Mg4ZnSTe2Se2 (P1)

This crystal was built from Zn5SSe4 (I-4; itself made from ZnSe by substitution) by replacing 80% of the Zn by Mg in an ordered pattern, then replacing 50% of the Se by Te in an ordered pattern.

Method
We optimised the atoms and lattice with plane-wave r2SCAN in VASP. For comparison we relaxed it with the hybrid HSE06 (VASP) and PBEsol (VASP).

Computing times, on virtual CPUs of a shared Intel Xeon server
Method | k-points | One run
r2SCAN (VASP) | 5×5×4 | 4.6 min on 8 CPUs
PBEsol (VASP) | 5×5×4 | 5.1 min on 1 CPU
r2SCAN+rVV10 (VASP) | 5×5×4 | 5.2 min on 16 CPUs
r2SCAN-L (VASP) | 5×5×4 | 11 min on 2 CPUs
HSE06 (VASP) | 2×2×2 | 6.1 min on 1 CPU
SCAN0 (VASP) | 3×3×2 | 2.8 min on 6 CPUs
One run is the wall time to compute the 10-atom cell from scratch, at fixed geometry with those k-points, plus any analysis of its bands, orbitals and charges, which differs between methods. Semilocal runs correct the energies, forces and stresses of HSE06 (VASP) for a coarse k-mesh, and a single run's time leaves them out.

Spin-orbit coupling is left out of the properties listed below, though the crystal holds Te. The formation energy's elemental references include the S8 molecule. Optical values are for the mean permittivity over polarisations, from direct transitions, broadened by 0.1 eV or more, and lack excitons, local fields and phonons. They have a k-mesh of their own (8×8×6), which can leave them a few per cent off. The onset of absorption is not the band gap. In tests on known crystals, it was typically 23% too low in PBEsol and 8% too low in r2SCAN. The HSE06 k-mesh is coarse, which can put its gap about 0.1 eV off.

Properties
Method | Band gap (eV) | Formation energy (eV/atom) | Volume per atom (Å³) | Onset of strong absorption (10 per μm), in eV
r2SCAN | 2.79 | −1.190 | 27.31 | 3.83
HSE06 | 3.09 | −1.155 | 27.39 | n/a
PBEsol | 2.08 | −0.965 | 27.08 | 3.27

In r2SCAN the gap is direct; the valence edge is mainly Te p and Se p. SCAN0 typically makes a semiconductor's gap 0.7 eV too wide. The hybrid SCAN0 in the program VASP disagrees on the band gap, giving 4.05 eV.

Stability
At 0 K, the machine-learned potential SevenNet-l3i5 finds no imaginary vibration in a supercell of 80 atoms. Its r2SCAN energy of mixing from Mg4ZnSSe4 and Mg4ZnSTe4 in the P1 structure is +15 meV/atom.

Structure
The crystal is triclinic (P1). Its primitive cell in fractional coordinates:
a, b, c = 7.401, 7.376, 7.385 Å; α, β, γ = 99.58°, 99.78°, 131.94°
S 0.7478 0.2317 0.5014
Mg 0.1762 0.5595 0.7862
Mg 0.8129 0.3865 0.2248
Mg 0.4445 0.2362 0.5934
Mg 0.9844 0.0091 0.9896
Zn 0.5898 0.8093 0.4065
Te 0.3498 0.0444 0.8945
Te 0.9368 0.8485 0.3057
Se 0.5441 0.6567 0.6864
Se 0.1638 0.4682 0.1115